Relaxed structures: VCo4Al5

Films of VCo4Al5 with (101) faces were cut to different thicknesses. Each has the bulk's composition, and bare surfaces. Indices refer to the conventional cell of the ordered crystal (P4/mmm). The in-plane lattice was held at the bulk's, and all atoms relaxed.

VCo4Al5 (P4/mmm), relaxed in PBEsol:
{"group": "P4/mmm", "cell": {"a": 2.8, "c": 15.03}, "sites": [["Al", "1d", 0.5, 0.5, 0.5], ["Al", "2h", 0.5, 0.5, 0.1213], ["Al", "2h", 0.5, 0.5, 0.3104], ["Co", "2g", 0, 0, 0.2159], ["Co", "2g", 0, 0, 0.4055], ["V", "1a", 0, 0, 0]]}

The (101) surface of VCo4Al5 (P4/mmm), 5.5 Å film, spin-polarized, relaxed in PBEsol:
20
Lattice="15.2885 0 0 0 2.8005 0 0 0 17.9858" pbc="T T F"
Co 9.016 0 6.471
Al 1.361 1.4 6.692
Co 11.298 0 6.893
Al 4.349 1.4 7.11
Al 7.259 1.4 7.491
V 14.863 0 7.896
Co 2.708 0 8.102
Al 9.865 1.4 8.223
Al 12.598 1.4 8.434
Co 5.579 0 8.588
Co 8.171 0 9.398
Al 1.152 1.4 9.552
Al 3.885 1.4 9.763
Co 11.042 0 9.884
V 14.175 0 10.09
Al 6.491 1.4 10.495
Al 9.401 1.4 10.876
Co 2.451 0 11.093
Al 12.388 1.4 11.293
Co 4.734 0 11.515

The (101) surface of VCo4Al5 (P4/mmm), 5.5 Å film, spin-polarized, relaxed in r2SCAN (doubtful):
20
Lattice="15.3212 0 0 0 2.8021 0 0 0 17.9858" pbc="T T F"
Co 9.054 0 6.526
Al 1.315 1.401 6.606
Co 11.455 0 6.904
Al 4.342 1.401 7.06
Al 7.287 1.401 7.591
V 14.814 0 7.822
Co 2.674 0 8.01
Al 9.937 1.401 8.3
Co 5.545 0 8.545
Al 12.643 1.401 8.601
Co 8.234 0 9.441
Al 1.136 1.401 9.385
Al 3.842 1.401 9.686
Co 11.105 0 9.975
V 14.286 0 10.164
Al 6.492 1.401 10.394
Al 9.437 1.401 10.926
Co 2.324 0 11.082
Al 12.464 1.401 11.38
Co 4.725 0 11.46

The (101) surface of VCo4Al5 (P4/mmm), 8.3 Å film, spin-polarized, relaxed in PBEsol:
30
Lattice="15.2885 0 0 0 2.8005 0 0 0 20.7389" pbc="T T F"
Co 9.057 0 6.46
Al 1.325 1.4 6.66
Co 11.428 0 6.949
Al 4.341 1.4 7.134
Al 7.26 1.4 7.428
V 14.79 0 7.844
Co 2.706 0 8.102
Al 9.907 1.4 8.179
Co 5.565 0 8.606
Al 12.639 1.4 8.579
Co 8.226 0 9.258
Al 1.087 1.4 9.38
Co 11.005 0 9.802
Al 3.88 1.4 9.814
V 14.263 0 10.369
Al 6.618 1.4 10.369
Co 2.231 0 10.937
Al 9.357 1.4 10.925
Al 12.149 1.4 11.359
Co 5.01 0 11.481
Co 7.672 0 12.133
Al 0.598 1.4 12.16
Co 10.531 0 12.636
Al 3.33 1.4 12.56
V 13.735 0 12.895
Al 5.976 1.4 13.31
Al 8.895 1.4 13.604
Co 1.808 0 13.789
Al 11.912 1.4 14.079
Co 4.18 0 14.279

The (101) surface of VCo4Al5 (P4/mmm), 8.3 Å film, spin-polarized, relaxed in r2SCAN (doubtful):
30
Lattice="15.3212 0 0 0 2.8021 0 0 0 20.7389" pbc="T T F"
Co 9.137 0 6.436
Al 1.32 1.401 6.612
Co 11.664 0 6.96
Al 4.416 1.401 7.102
Al 7.338 1.401 7.455
V 14.636 0 7.68
Co 2.748 0 8.01
Al 9.984 1.401 8.226
Co 5.634 0 8.589
Al 12.628 1.401 8.737
Al 1.07 1.401 9.233
Co 8.297 0 9.302
Al 3.893 1.401 9.739
Co 11.043 0 9.919
V 14.293 0 10.369
Al 6.632 1.401 10.369
Co 2.222 0 10.82
Al 9.372 1.401 11
Co 4.968 0 11.436
Al 12.195 1.401 11.506
Al 0.637 1.401 12.001
Co 7.631 0 12.149
Al 3.281 1.401 12.513
Co 10.516 0 12.729
V 13.95 0 13.059
Al 5.927 1.401 13.283
Al 8.849 1.401 13.636
Co 1.601 0 13.779
Al 11.945 1.401 14.127
Co 4.128 0 14.303

The (101) surface of VCo4Al5 (P4/mmm), 11.0 Å film, spin-polarized, relaxed in PBEsol:
40
Lattice="15.2885 0 0 0 2.8005 0 0 0 23.492" pbc="T T F"
Co 9.064 0 6.462
Al 1.329 1.4 6.667
Co 11.431 0 6.934
Al 4.33 1.4 7.121
Al 7.259 1.4 7.412
V 14.799 0 7.859
Co 2.703 0 8.119
Al 9.932 1.4 8.179
Co 5.55 0 8.596
Al 12.644 1.4 8.556
Co 8.236 0 9.224
Al 1.086 1.4 9.39
Co 11.06 0 9.813
Al 3.871 1.4 9.816
V 14.243 0 10.322
Al 6.617 1.4 10.329
Al 9.373 1.4 10.88
Co 2.242 0 10.97
Al 12.191 1.4 11.427
Co 5.002 0 11.474
Co 7.722 0 12.018
Al 0.533 1.4 12.065
Co 10.482 0 12.522
Al 3.351 1.4 12.612
V 13.77 0 13.17
Al 6.106 1.4 13.163
Co 1.664 0 13.679
Al 8.853 1.4 13.676
Al 11.638 1.4 14.102
Co 4.487 0 14.268
Co 7.173 0 14.896
Al 0.08 1.4 14.936
Al 2.792 1.4 15.312
Co 10.021 0 15.373
V 13.214 0 15.633
Al 5.465 1.4 16.08
Al 8.393 1.4 16.371
Co 1.293 0 16.558
Al 11.395 1.4 16.824
Co 3.659 0 17.03

The (101) surface of VCo4Al5 (P4/mmm), 11.0 Å film, spin-polarized, relaxed in r2SCAN (doubtful):
40
Lattice="15.3212 0 0 0 2.8021 0 0 0 23.492" pbc="T T F"
Co 9.108 0 6.393
Al 1.325 1.401 6.64
Co 11.651 0 6.886
Al 4.38 1.401 7.126
Al 7.32 1.401 7.438
V 14.694 0 7.738
Co 2.729 0 8.057
Al 9.992 1.401 8.166
Co 5.609 0 8.601
Al 12.644 1.401 8.662
Co 8.306 0 9.255
Al 1.076 1.401 9.295
Co 11.069 0 9.844
Al 3.875 1.401 9.773
V 14.282 0 10.315
Al 6.66 1.401 10.332
Co 2.225 0 10.904
Al 9.411 1.401 10.929
Co 5.011 0 11.44
Al 12.198 1.401 11.461
Al 0.553 1.401 12.031
Co 7.74 0 12.052
Co 10.526 0 12.588
Al 3.34 1.401 12.563
V 13.79 0 13.177
Al 6.091 1.401 13.16
Co 1.682 0 13.648
Al 8.876 1.401 13.719
Co 4.445 0 14.237
Al 11.675 1.401 14.197
Al 0.106 1.401 14.83
Co 7.142 0 14.891
Al 2.759 1.401 15.326
Co 10.022 0 15.435
V 13.378 0 15.754
Al 5.431 1.401 16.054
Al 8.371 1.401 16.366
Co 1.1 0 16.606
Al 11.425 1.401 16.852
Co 3.643 0 17.099
